Relaxed structures: MgCdSe2

A uniaxial stress strained MgCdSe2 along [0001]. Positive strain is tensile. Indices refer to the conventional cell of the ordered crystal (R3m). On the cubic axes of the simpler crystal in which Mg and Cd aren't told apart, [0001] is of the type <111>. The atoms and the rest of the lattice relaxed, so that the only stress is the imposed one.

MgCdSe2 (R3m), relaxed in HSE06 (VASP):
{"group": "R3m", "cell": {"a": 4.279, "c": 20.907}, "sites": [["Cd", "3a", 0, 0, 0.5018], ["Mg", "3a", 0, 0, 0], ["Se", "3a", 0, 0, 0.1231], ["Se", "3a", 0, 0, 0.629]]}

MgCdSe2 (R3m), -1.2% uniaxial strain along [0001], relaxed in HSE06 (VASP):
{"group": "R3m", "cell": {"a": 4.294, "c": 20.656}, "sites": [["Cd", "3a", 0, 0, 0.5013], ["Mg", "3a", 0, 0, 0.9995], ["Se", "3a", 0, 0, 0.1235], ["Se", "3a", 0, 0, 0.6297]]}

MgCdSe2 (R3m), -1.2% uniaxial strain along [0001], relaxed in PBEsol (Quantum ESPRESSO):
{"group": "R3m", "cell": {"a": 4.275, "c": 20.506}, "sites": [["Cd", "3a", 0, 0, 0.4988], ["Mg", "3a", 0, 0, 0.0008], ["Se", "3a", 0, 0, 0.3706], ["Se", "3a", 0, 0, 0.8759]]}

MgCdSe2 (R3m), -1.2% uniaxial strain along [0001], relaxed in r2SCAN (VASP):
{"group": "R3m", "cell": {"a": 4.288, "c": 20.632}, "sites": [["Cd", "3a", 0, 0, 0.4986], ["Mg", "3a", 0, 0, 0.0007], ["Se", "3a", 0, 0, 0.3701], ["Se", "3a", 0, 0, 0.8766]]}

MgCdSe2 (R3m), -2.4% uniaxial strain along [0001], relaxed in HSE06 (VASP):
{"group": "R3m", "cell": {"a": 4.309, "c": 20.405}, "sites": [["Cd", "3a", 0, 0, 0.5008], ["Mg", "3a", 0, 0, 0.9989], ["Se", "3a", 0, 0, 0.124], ["Se", "3a", 0, 0, 0.6303]]}

MgCdSe2 (R3m), -2.4% uniaxial strain along [0001], relaxed in PBEsol (Quantum ESPRESSO):
{"group": "R3m", "cell": {"a": 4.29, "c": 20.257}, "sites": [["Cd", "3a", 0, 0, 0.4994], ["Mg", "3a", 0, 0, 0.0014], ["Se", "3a", 0, 0, 0.3698], ["Se", "3a", 0, 0, 0.8754]]}

MgCdSe2 (R3m), -2.4% uniaxial strain along [0001], relaxed in r2SCAN (VASP):
{"group": "R3m", "cell": {"a": 4.303, "c": 20.382}, "sites": [["Cd", "3a", 0, 0, 0.5008], ["Mg", "3a", 0, 0, 0.9988], ["Se", "3a", 0, 0, 0.1238], ["Se", "3a", 0, 0, 0.6305]]}

MgCdSe2 (R3m), -3.6% uniaxial strain along [0001], relaxed in HSE06 (VASP):
{"group": "R3m", "cell": {"a": 4.324, "c": 20.154}, "sites": [["Cd", "3a", 0, 0, 0.5002], ["Mg", "3a", 0, 0, 0.9983], ["Se", "3a", 0, 0, 0.1245], ["Se", "3a", 0, 0, 0.6311]]}

MgCdSe2 (R3m), -3.6% uniaxial strain along [0001], relaxed in PBEsol (Quantum ESPRESSO):
{"group": "R3m", "cell": {"a": 4.306, "c": 20.008}, "sites": [["Cd", "3a", 0, 0, 0.5], ["Mg", "3a", 0, 0, 0.0021], ["Se", "3a", 0, 0, 0.369], ["Se", "3a", 0, 0, 0.8749]]}

MgCdSe2 (R3m), -3.6% uniaxial strain along [0001], relaxed in r2SCAN (VASP):
{"group": "R3m", "cell": {"a": 4.319, "c": 20.131}, "sites": [["Cd", "3a", 0, 0, 0.5002], ["Mg", "3a", 0, 0, 0.9981], ["Se", "3a", 0, 0, 0.1244], ["Se", "3a", 0, 0, 0.6313]]}

MgCdSe2 (R3m), -3.6% uniaxial strain along [0001], other dimensions held, relaxed in HSE06 (VASP):
{"group": "R3m", "cell": {"a": 4.279, "c": 20.154}, "sites": [["Cd", "3a", 0, 0, 0.4994], ["Mg", "3a", 0, 0, 0.0015], ["Se", "3a", 0, 0, 0.3692], ["Se", "3a", 0, 0, 0.876]]}

MgCdSe2 (R3m), -3.6% uniaxial strain along [0001], other dimensions held, relaxed in PBEsol (Quantum ESPRESSO):
{"group": "R3m", "cell": {"a": 4.259, "c": 20.008}, "sites": [["Cd", "3a", 0, 0, 0.5005], ["Mg", "3a", 0, 0, 0.9981], ["Se", "3a", 0, 0, 0.1246], ["Se", "3a", 0, 0, 0.6307]]}

MgCdSe2 (R3m), -3.6% uniaxial strain along [0001], other dimensions held, relaxed in r2SCAN (VASP):
{"group": "R3m", "cell": {"a": 4.273, "c": 20.131}, "sites": [["Cd", "3a", 0, 0, 0.5007], ["Mg", "3a", 0, 0, 0.9983], ["Se", "3a", 0, 0, 0.1239], ["Se", "3a", 0, 0, 0.631]]}
